NaLi3C2O6 (P-3m1)

This crystal was modelled from Na2CO3 (P63/mmc) by replacing 75% of the Na by Li in an ordered pattern.

Structure relaxed by HSE06 in our DFT code. Also run on that structure: G0W0@HSE06 (VASP). Relaxed separately: r2SCAN (our DFT code).

Computing times, on virtual CPUs of a shared Intel Xeon server
Method | k-points | One run
HSE06 (our DFT code) | 5×5×4 | 3 min on 2 CPUs
HSE06 (VASP) | 3×3×3 | not given
r2SCAN (our DFT code) | 5×5×4 | 42 s on 1 CPU
mBJ (VASP) | 5×5×4 | not given
DD-r2SCANH (VASP) | 3×3×2 | not given
G0W0@HSE06 (VASP) | 3×3×2 | not given
evGW0@PBEsol (VASP) | 3×3×2 | not given
RPA@r2SCAN (VASP) | n/a | not given
G0W0+BSE (VASP) | 7×7×5 | not given
One run is the wall time to compute the 12-atom cell from scratch, at fixed geometry with those k-points, plus any analysis of its bands, orbitals and charges, which differs between methods. One run of DD-r2SCANH (VASP) leaves out the run for its permittivity. Semilocal runs correct the energies, forces and stresses of HSE06 (VASP) for a coarse k-mesh, and a single run's time leaves them out. The time of a method with +BSE in its name includes its semilocal bands and screening, but not the run whose gap it borrows. The RPA's time for a cell covers about twenty starts of its program, on the primitive cell and several k-meshes, which count as one run.

A machine-learned potential finds that this structure, once disturbed, distorts and gains at least 122 meV per atom. The G0W0@HSE06 gap is rough, as its basis and k-mesh aren't fully converged. The formation energy's elemental references include diamond-cubic C.

data_NaLi3C2O6
_symmetry_space_group_name_H-M 'P-3m1'
_symmetry_Int_Tables_number 164
_cell_length_a 4.959
_cell_length_b 4.959
_cell_length_c 6.09
_cell_angle_alpha 90
_cell_angle_beta 90
_cell_angle_gamma 120
loop_
_atom_site_label
_atom_site_fract_x
_atom_site_fract_y
_atom_site_fract_z
C1 0.6667 0.3333 0.2248
O1 0.3696 0.1848 0.2231
Li1 0.3333 0.6667 0.2012
Na1 0 0 0.5
Li2 0 0 0

Band gap (eV): HSE06 gives 5.09, G0W0@HSE06 gives 6.42, r2SCAN gives 4.03
Formation energy (eV/atom): HSE06 gives −1.769, r2SCAN gives −1.842
Volume per atom (Å³): HSE06 gives 10.81, r2SCAN gives 10.66
Harmonic-mean electron mass (m_e): r2SCAN gives 0.805

In HSE06 the gap is direct; the valence edge is mainly O p; the conduction edge is mainly O s and Li s. The self-consistent evGW0@PBEsol in the program VASP gives a band gap of 6.19 eV. mTASK in the program VASP has no result, as it failed a test of convergence. Excitons were added by the Bethe-Salpeter equation (G0W0+BSE, in VASP), on PBEsol bands moved rigidly to the gap of G0W0@HSE06. In tests, such excitons' binding energies lay up to 35% above those of published calculations. The ions are held still. In a polar crystal their screening weakens the real binding, at times severalfold if it is well under 1 eV. The equation's k-mesh and limited bands can put its refractive index 5% off, or 10% near the absorption edge. Too narrow a borrowed gap puts the excitons too low by as much, and an index too high. In G0W0+BSE, the lowest direct exciton's binding energy is 1.95 eV and the mean refractive index at 589 nm is 1.57. The binding energy counts from the smallest direct gap, and that exciton is dark or weak.

At 0 K, PBEsol in our DFT code finds it unstable, with imaginary vibration at the zone centre (down to 247i cm⁻¹). The RPA's numerical error is about 5 meV per atom in a crystal with a clear gap and 15 in one without, or at times three times that, so it doesn't resolve smaller differences. In RPA@r2SCAN (VASP), at the HSE06 geometry, this crystal's formation energy from the elements is −1.842 eV/atom.